Relaxed structures: Ti3Al

In Ti3Al, one Ti atom in 18 was replaced by Mn or Hf. All runs used one cell of 24 atoms, in which the atoms and the lattice relaxed.

Mn substituting for Ti in Ti3Al (P63/mmc), 1 in 18, spin-polarized, relaxed in PBEsol (VASP):
24
Lattice="-2.8261 -4.9045 4.5755 5.657 0 4.5786 -2.8261 4.9045 4.5755" pbc="T T T"
Ti -0.022 1.679 3.434
Ti -1.409 -0.86 3.464
Ti 1.396 -0.845 3.475
Ti -1.378 -4.011 5.725
Mn 0.002 -1.716 5.721
Al -2.809 -1.642 5.708
Al 2.814 -1.642 5.734
Ti -1.391 0.821 5.72
Ti 1.395 0.821 5.721
Ti 4.206 0.822 5.725
Ti -2.821 3.244 5.725
Al 0.002 3.303 5.721
Al -0.006 -3.266 8.008
Ti 2.831 -3.274 8.01
Ti 1.413 -0.86 7.977
Ti -4.195 -0.813 8.007
Ti -1.392 -0.845 7.966
Al -2.816 1.639 8.009
Al 2.831 1.62 8.01
Ti 0.026 1.679 8.007
Ti 1.373 4.091 8.01
Ti -0.001 -1.661 10.292
Ti 1.455 0.822 10.295
Ti -1.444 0.894 10.292

Hf substituting for Ti in Ti3Al (P63/mmc), 1 in 18, relaxed in PBEsol (VASP):
24
Lattice="-2.8594 -4.9383 4.6255 5.7189 0 4.6256 -2.8594 4.9383 4.6255" pbc="T T T"
Ti -1.475 -0.823 3.444
Ti 1.479 -0.834 3.442
Ti 0.009 1.661 3.471
Ti -1.413 -4.128 5.778
Al -2.884 -1.646 5.791
Hf 0 -1.642 5.782
Al 2.884 -1.646 5.773
Ti 4.27 0.844 5.784
Ti -1.484 0.854 5.777
Ti 1.484 0.854 5.787
Ti -2.861 3.269 5.783
Al 0 3.278 5.782
Al 0.006 -3.307 8.114
Ti 2.86 -3.257 8.095
Ti -4.272 -0.847 8.098
Ti -1.479 -0.834 8.122
Ti 1.475 -0.823 8.12
Al -2.865 1.632 8.076
Ti -0.009 1.661 8.093
Al 2.86 1.656 8.095
Ti 1.413 4.092 8.092
Ti 0.002 -1.67 10.407
Ti -1.447 0.811 10.411
Ti 1.449 0.844 10.405
